Relaxed structures: HfW2TiO8

One point defect at a time was put into HfW2TiO8: O vacancy (site 1 of 4); W vacancy (site 1 of 2); Hf-on-W antisite (site 1 of 2). The perfect cell has 36 atoms. Its lattice was held, and the atoms relaxed.

HfW2TiO8 (Imm2), relaxed in PBEsol:
{"group": "Imm2", "cell": {"a": 6.747, "b": 6.773, "c": 5.931}, "sites": [["Hf", "2b", 0, 0.5, 0.991], ["O", "4c", 0.2083, 0.5, 0.7399], ["O", "4c", 0.2139, 0.5, 0.2661], ["O", "4d", 0, 0.1932, 0.9969], ["O", "4d", 0, 0.2157, 0.5167], ["Ti", "2a", 0, 0, 0.2495], ["W", "2a", 0, 0, 0.7317], ["W", "2b", 0, 0.5, 0.4887]]}

A neutral O vacancy (site 1 of 4) in HfW2TiO8 (Imm2), 36-atom cell, relaxed in r2SCAN:
35
Lattice="-6.7587 0 0 0 -6.7869 0 -3.3794 3.3935 8.9289" pbc="T T T"
O -6.711 -5.463 0.042
O -6.711 -1.324 0.042
Hf -6.721 -3.393 0.081
W -3.354 0 0.086
O -4.828 0 1.394
O -1.886 0 1.407
Ti -3.296 -3.393 1.467
O -1.42 -3.393 1.517
W -6.741 0 1.617
O -6.679 -5.29 2.852
O -3.467 -4.686 2.946
O -3.467 -2.101 2.946
O -6.679 -1.497 2.852
W -6.72 -3.393 3.034
Hf -3.396 0 3.006
O -8.237 -3.393 4.343
O -5.322 -3.393 4.375
Ti -6.787 0 4.496
O -4.797 0 4.501
O -2.017 0 4.501
W -3.373 -3.393 4.572
O -3.404 -1.917 5.849
O -3.404 1.917 5.849
Hf -6.757 -3.393 6.035
O -6.763 -1.31 5.983
O -6.763 1.31 5.983
W -3.448 0 6.058
O -8.715 0 7.289
Ti -3.366 -3.393 7.436
O -4.855 0 7.447
O -8.165 -3.393 7.481
O -5.32 -3.393 7.467
W -6.84 0 7.603
O -6.742 -1.504 8.844
O -6.742 1.504 8.844

A neutral W vacancy (site 1 of 2) in HfW2TiO8 (Imm2), 36-atom cell, relaxed in r2SCAN:
35
Lattice="-6.7587 0 0 0 -6.7869 0 -3.3794 3.3935 8.9289" pbc="T T T"
O -6.759 -5.423 0.049
O -6.759 -1.364 0.049
Hf -6.759 -3.393 0.061
Ti -3.379 -3.393 1.451
O -5.408 -3.393 1.593
O -1.351 -3.393 1.593
W -6.759 0 1.573
O -4.914 0 1.558
O -1.844 0 1.558
Hf -3.379 0 2.771
O -6.759 -5.34 2.992
O -3.379 -4.686 2.97
O -3.379 -2.101 2.97
O -6.759 -1.447 2.992
W -6.759 -3.393 3.087
O -8.146 -3.393 4.382
O -5.372 -3.393 4.382
Ti -6.759 0 4.398
W -3.379 -3.393 4.517
O -4.738 0 4.487
O -2.021 0 4.487
O -3.379 -1.967 5.749
O -3.379 1.967 5.749
W -3.379 0 5.865
O -6.759 -1.286 5.977
O -6.759 1.286 5.977
Hf -6.759 -3.393 6.241
O -8.346 -3.393 7.307
O -5.172 -3.393 7.307
O -8.77 0 7.344
O -4.747 0 7.344
W -6.759 0 7.488
Ti -3.379 -3.393 7.68
O -6.759 -1.228 8.886
O -6.759 1.228 8.886

A neutral W vacancy (site 1 of 2) in HfW2TiO8 (Imm2), 36-atom cell, relaxed in PBEsol:
35
Lattice="-6.7471 0 0 0 -6.7734 0 -3.3736 3.3867 8.8966" pbc="T T T"
O -6.747 -5.412 0.055
Hf -6.747 -3.387 0.056
O -6.747 -1.362 0.055
Ti -3.374 -3.387 1.442
O -4.899 0 1.549
O -1.848 0 1.549
O -5.388 -3.387 1.587
O -1.36 -3.387 1.587
W -6.747 0 1.558
Hf -3.374 0 2.777
O -6.747 -5.336 2.964
O -3.374 -4.679 2.969
O -3.374 -2.095 2.969
O -6.747 -1.438 2.964
W -6.747 -3.387 3.064
O -8.138 -3.387 4.363
O -5.356 -3.387 4.363
Ti -6.747 0 4.389
W -3.374 -3.387 4.5
O -4.739 0 4.477
O -2.008 0 4.477
O -3.374 -1.957 5.735
O -3.374 1.957 5.735
W -3.374 0 5.858
O -6.747 -1.285 5.952
O -6.747 1.285 5.952
Hf -6.747 -3.387 6.201
O -8.329 -3.387 7.277
O -5.165 -3.387 7.277
O -8.743 0 7.32
O -4.751 0 7.32
W -6.747 0 7.463
Ti -3.374 -3.387 7.645
O -6.747 -1.232 8.861
O -6.747 1.232 8.861

A neutral Hf-on-W antisite (site 1 of 2) in HfW2TiO8 (Imm2), 36-atom cell, relaxed in r2SCAN:
36
Lattice="-6.7587 0 0 0 -6.7869 0 -3.3794 3.3935 8.9289" pbc="T T T"
O -6.759 -5.495 0.011
Hf -6.759 -3.393 0.037
O -6.759 -1.291 0.011
O -5.35 -3.393 1.511
O -1.409 -3.393 1.511
W -6.759 0 1.548
O -4.784 0 1.529
O -1.975 0 1.529
Ti -3.379 -3.393 1.65
O -6.759 -5.332 2.856
O -6.759 -1.455 2.856
O -3.379 -4.725 2.992
W -6.759 -3.393 3.032
O -3.379 -2.062 2.992
Hf -3.379 0 3.157
O -8.253 -3.393 4.322
O -5.265 -3.393 4.322
Ti -6.759 0 4.349
W -3.379 -3.393 4.617
O -4.847 0 4.564
O -1.912 0 4.564
Hf -6.759 -3.393 5.841
O -3.379 -1.911 5.879
O -3.379 1.911 5.879
O -6.759 -1.33 6.023
W -3.379 0 6.046
O -6.759 1.33 6.023
Ti -3.379 -3.393 7.348
O -8.151 -3.393 7.408
O -5.366 -3.393 7.408
O -8.671 0 7.351
O -4.847 0 7.351
W -6.759 0 7.455
Hf -6.759 -3.393 8.904
O -6.759 -1.285 8.921
O -6.759 1.285 8.921

A neutral Hf-on-W antisite (site 1 of 2) in HfW2TiO8 (Imm2), 36-atom cell, relaxed in PBEsol:
36
Lattice="-6.7471 0 0 0 -6.7734 0 -3.3736 3.3867 8.8966" pbc="T T T"
O -6.747 -5.489 0.008
O -3.374 -4.671 0.002
Hf -6.747 -3.387 0.036
O -3.374 -2.102 0.002
O -6.747 -1.285 0.008
O -5.34 -3.387 1.507
O -1.407 -3.387 1.507
W -6.747 0 1.539
O -4.773 0 1.526
O -1.974 0 1.526
Ti -3.374 -3.387 1.64
O -6.747 -5.331 2.839
O -6.747 -1.442 2.839
O -3.374 -4.722 2.983
W -6.747 -3.387 3.012
O -3.374 -2.051 2.983
Hf -3.374 0 3.147
O -8.232 -3.387 4.29
O -5.262 -3.387 4.29
Ti -6.747 0 4.369
W -3.374 -3.387 4.578
O -4.839 0 4.572
O -1.909 0 4.572
Hf -6.747 -3.387 5.819
O -3.374 -1.917 5.853
O -3.374 1.917 5.853
O -6.747 -1.336 5.999
W -3.374 0 6.019
O -6.747 1.336 5.999
Ti -3.374 -3.387 7.318
O -8.659 0 7.321
O -4.835 0 7.321
O -8.142 -3.387 7.383
O -5.352 -3.387 7.383
W -6.747 0 7.43
Hf -6.747 -3.387 8.874
